Relaxed structures: Cu2CdGeTe4

In Cu2CdGeTe4, one Cu atom in 8 was replaced by In or Sb. All runs used one cell of 32 atoms, in which the atoms and the lattice relaxed.

Cu2CdGeTe4 (I-42m), relaxed in WC (SIESTA):
{"group": "I-42m", "cell": {"a": 6.233, "c": 11.877}, "sites": [["Cd", "2a", 0, 0, 0], ["Cu", "4d", 0, 0.5, 0.25], ["Ge", "2b", 0, 0, 0.5], ["Te", "8i", 0.2402, 0.2402, 0.3613]]}

In substituting for Cu in Cu2CdGeTe4 (I-42m), 1 in 8, relaxed in r2SCAN (VASP):
{"group": "I-4", "cell": {"a": 8.882, "c": 24.248}, "sites": [["Cd", "8g", 0.2364, 0.75, 0.8698], ["Cu", "2a", 0, 0, 0], ["Cu", "2c", 0, 0.5, 0.25], ["Cu", "2d", 0, 0.5, 0.75], ["Cu", "4e", 0, 0, 0.2502], ["Cu", "4f", 0, 0.5, 0.5054], ["Ge", "8g", 0.2428, 0.2502, 0.8733], ["In", "2b", 0, 0, 0.5], ["Te", "8g", 0.0034, 0.2692, 0.4381], ["Te", "8g", 0.008, 0.2474, 0.9437], ["Te", "8g", 0.0127, 0.7499, 0.6953], ["Te", "8g", 0.0136, 0.7503, 0.1956]]}

In substituting for Cu in Cu2CdGeTe4 (I-42m), 1 in 8, relaxed in PBEsol (GPAW):
{"group": "I-4", "cell": {"a": 8.811, "c": 23.877}, "sites": [["Cd", "8g", 0.2366, 0.7494, 0.8704], ["Cu", "2a", 0, 0, 0], ["Cu", "2c", 0, 0.5, 0.25], ["Cu", "2d", 0, 0.5, 0.75], ["Cu", "4e", 0, 0, 0.2498], ["Cu", "4f", 0, 0.5, 0.5045], ["Ge", "8g", 0.2422, 0.2508, 0.8728], ["In", "2b", 0, 0, 0.5], ["Te", "8g", 0.0031, 0.2701, 0.4378], ["Te", "8g", 0.0072, 0.2477, 0.9445], ["Te", "8g", 0.0097, 0.7502, 0.6961], ["Te", "8g", 0.0107, 0.75, 0.196]]}

In substituting for Cu in Cu2CdGeTe4 (I-42m), 1 in 8, relaxed in WC (SIESTA):
{"group": "I-4", "cell": {"a": 8.912, "c": 24.061}, "sites": [["Cd", "8g", 0.2364, 0.7489, 0.8692], ["Cu", "2a", 0, 0, 0], ["Cu", "2c", 0, 0.5, 0.25], ["Cu", "2d", 0, 0.5, 0.75], ["Cu", "4e", 0, 0, 0.2495], ["Cu", "4f", 0, 0.5, 0.505], ["Ge", "8g", 0.2424, 0.2507, 0.8736], ["In", "2b", 0, 0, 0.5], ["Te", "8g", 0.0004, 0.2697, 0.4376], ["Te", "8g", 0.0046, 0.2475, 0.9442], ["Te", "8g", 0.0112, 0.7503, 0.6962], ["Te", "8g", 0.0115, 0.7498, 0.1958]]}

Sb substituting for Cu in Cu2CdGeTe4 (I-42m), 1 in 8, relaxed in r2SCAN (VASP):
{"group": "I-4", "cell": {"a": 8.964, "c": 23.931}, "sites": [["Cd", "8g", 0.2359, 0.7509, 0.8703], ["Cu", "2a", 0, 0, 0], ["Cu", "2c", 0, 0.5, 0.25], ["Cu", "2d", 0, 0.5, 0.75], ["Cu", "4e", 0, 0, 0.2521], ["Cu", "4f", 0, 0.5, 0.5083], ["Ge", "8g", 0.2454, 0.7545, 0.1278], ["Sb", "2b", 0, 0, 0.5], ["Te", "8g", 0.0049, 0.2858, 0.4364], ["Te", "8g", 0.0106, 0.7521, 0.1972], ["Te", "8g", 0.0128, 0.7493, 0.6943], ["Te", "8g", 0.0128, 0.2459, 0.9433]]}

Sb substituting for Cu in Cu2CdGeTe4 (I-42m), 1 in 8, relaxed in PBEsol (GPAW):
{"group": "I-4", "cell": {"a": 8.887, "c": 23.607}, "sites": [["Cd", "8g", 0.2369, 0.7504, 0.8707], ["Cu", "2a", 0, 0, 0], ["Cu", "2c", 0, 0.5, 0.25], ["Cu", "2d", 0, 0.5, 0.75], ["Cu", "4e", 0, 0, 0.252], ["Cu", "4f", 0, 0.5, 0.5092], ["Ge", "8g", 0.2455, 0.7542, 0.128], ["Sb", "2b", 0, 0, 0.5], ["Te", "8g", 0.0037, 0.2872, 0.4367], ["Te", "8g", 0.0081, 0.7518, 0.1976], ["Te", "8g", 0.0107, 0.7492, 0.6949], ["Te", "8g", 0.0115, 0.2453, 0.9435]]}

Sb substituting for Cu in Cu2CdGeTe4 (I-42m), 1 in 8, relaxed in WC (SIESTA):
{"group": "I-4", "cell": {"a": 8.994, "c": 23.76}, "sites": [["Cd", "8g", 0.2365, 0.7508, 0.8698], ["Cu", "2a", 0, 0, 0], ["Cu", "2c", 0, 0.5, 0.25], ["Cu", "2d", 0, 0.5, 0.75], ["Cu", "4e", 0, 0, 0.252], ["Cu", "4f", 0, 0.5, 0.5101], ["Ge", "8g", 0.2457, 0.2457, 0.8724], ["Sb", "2b", 0, 0, 0.5], ["Te", "8g", 0.0015, 0.2871, 0.4366], ["Te", "8g", 0.0086, 0.7518, 0.1977], ["Te", "8g", 0.0093, 0.2447, 0.9433], ["Te", "8g", 0.0105, 0.7492, 0.695]]}
